Relaxed structures: PbMgSeTe

One point defect at a time was put into PbMgSeTe: Se vacancy; Te vacancy; Pb-on-Te antisite. The perfect cell has 28 atoms. Its lattice was held, and the atoms relaxed.

PbMgSeTe (R3m), relaxed in PW91 (VASP):
{"group": "R3m", "cell": {"a": 4.271, "c": 21.351}, "sites": [["Mg", "3a", 0, 0, 0.0081], ["Pb", "3a", 0, 0, 0.4963], ["Se", "3a", 0, 0, 0.7372], ["Te", "3a", 0, 0, 0.2584]]}

PbMgSeTe (R3m), relaxed in PBE (SIESTA):
{"group": "R3m", "cell": {"a": 4.298, "c": 21.491}, "sites": [["Mg", "3a", 0, 0, 0.0077], ["Pb", "3a", 0, 0, 0.4967], ["Se", "3a", 0, 0, 0.7371], ["Te", "3a", 0, 0, 0.2585]]}

A neutral Se vacancy in PbMgSeTe (R3m), 28-atom cell, relaxed in PBEsol (Quantum ESPRESSO):
{"group": "R3", "cell": {"a": 11.151, "c": 20.972}, "sites": [["Mg", "3a", 0, 0, 0.9911], ["Mg", "9b", 0.0415, 0.8041, 0.6564], ["Mg", "9b", 0.1216, 0.4031, 0.9988], ["Pb", "3a", 0, 0, 0.5003], ["Pb", "9b", 0.0498, 0.8373, 0.1791], ["Pb", "9b", 0.1498, 0.4269, 0.5008], ["Se", "9b", 0.0535, 0.8158, 0.9276], ["Se", "9b", 0.1377, 0.4329, 0.2603], ["Te", "3a", 0, 0, 0.7386], ["Te", "9b", 0.0495, 0.8178, 0.4], ["Te", "9b", 0.1554, 0.4286, 0.7464]]}

A neutral Se vacancy in PbMgSeTe (R3m), 28-atom cell, relaxed in PW91 (VASP):
{"group": "R3", "cell": {"a": 11.301, "c": 21.351}, "sites": [["Mg", "3a", 0, 0, 0.9901], ["Mg", "9b", 0.0392, 0.8035, 0.6558], ["Mg", "9b", 0.1185, 0.398, 0.9998], ["Pb", "3a", 0, 0, 0.4992], ["Pb", "9b", 0.0506, 0.8402, 0.1795], ["Pb", "9b", 0.1506, 0.4267, 0.5005], ["Se", "9b", 0.0539, 0.8165, 0.9288], ["Se", "9b", 0.1364, 0.4343, 0.2609], ["Te", "3a", 0, 0, 0.7383], ["Te", "9b", 0.052, 0.8208, 0.3978], ["Te", "9b", 0.1566, 0.4285, 0.747]]}

A neutral Se vacancy in PbMgSeTe (R3m), 28-atom cell, relaxed in PBE (SIESTA):
{"group": "R3", "cell": {"a": 11.371, "c": 21.491}, "sites": [["Mg", "3a", 0, 0, 0.0087], ["Mg", "9b", 0.0534, 0.2665, 0.6671], ["Mg", "9b", 0.1362, 0.7062, 0.0104], ["Pb", "3a", 0, 0, 0.5003], ["Pb", "9b", 0.0571, 0.2398, 0.1668], ["Pb", "9b", 0.1726, 0.7173, 0.4874], ["Se", "9b", 0.0354, 0.2321, 0.4055], ["Se", "9b", 0.1501, 0.7203, 0.7378], ["Te", "3a", 0, 0, 0.2619], ["Te", "9b", 0.0616, 0.2385, 0.9201], ["Te", "9b", 0.1539, 0.7185, 0.2686]]}

A neutral Te vacancy in PbMgSeTe (R3m), 28-atom cell, relaxed in PBEsol (Quantum ESPRESSO):
{"group": "R3", "cell": {"a": 11.151, "c": 20.972}, "sites": [["Mg", "3a", 0, 0, 0.7093], ["Mg", "9b", 0.0511, 0.7992, 0.367], ["Mg", "9b", 0.1391, 0.4282, 0.7082], ["Pb", "3a", 0, 0, 0.2197], ["Pb", "9b", 0.0563, 0.8155, 0.8866], ["Pb", "9b", 0.1743, 0.4634, 0.2122], ["Se", "3a", 0, 0, 0.9775], ["Se", "9b", 0.0561, 0.8179, 0.6419], ["Se", "9b", 0.1519, 0.4363, 0.9817], ["Te", "9b", 0.048, 0.806, 0.1233], ["Te", "9b", 0.1448, 0.4224, 0.4581]]}

A neutral Te vacancy in PbMgSeTe (R3m), 28-atom cell, relaxed in PW91 (VASP):
{"group": "R3", "cell": {"a": 11.301, "c": 21.351}, "sites": [["Mg", "3a", 0, 0, 0.4234], ["Mg", "9b", 0.0521, 0.7984, 0.0802], ["Mg", "9b", 0.139, 0.4292, 0.4223], ["Pb", "3a", 0, 0, 0.9339], ["Pb", "9b", 0.0569, 0.8161, 0.6003], ["Pb", "9b", 0.1747, 0.4637, 0.9267], ["Se", "3a", 0, 0, 0.6926], ["Se", "9b", 0.0567, 0.8186, 0.3569], ["Se", "9b", 0.1538, 0.4367, 0.6976], ["Te", "9b", 0.0475, 0.8055, 0.8374], ["Te", "9b", 0.145, 0.4218, 0.1719]]}

A neutral Te vacancy in PbMgSeTe (R3m), 28-atom cell, relaxed in PBE (SIESTA):
{"group": "R3", "cell": {"a": 11.371, "c": 21.491}, "sites": [["Mg", "3a", 0, 0, 0.2907], ["Mg", "9b", 0.0439, 0.2379, 0.9586], ["Mg", "9b", 0.1325, 0.7182, 0.2998], ["Pb", "3a", 0, 0, 0.781], ["Pb", "9b", 0.0442, 0.2034, 0.455], ["Pb", "9b", 0.1493, 0.7237, 0.7809], ["Se", "3a", 0, 0, 0.0217], ["Se", "9b", 0.0503, 0.2302, 0.6833], ["Se", "9b", 0.1518, 0.7232, 0.0238], ["Te", "9b", 0.0562, 0.2443, 0.2091], ["Te", "9b", 0.1392, 0.7139, 0.5438]]}
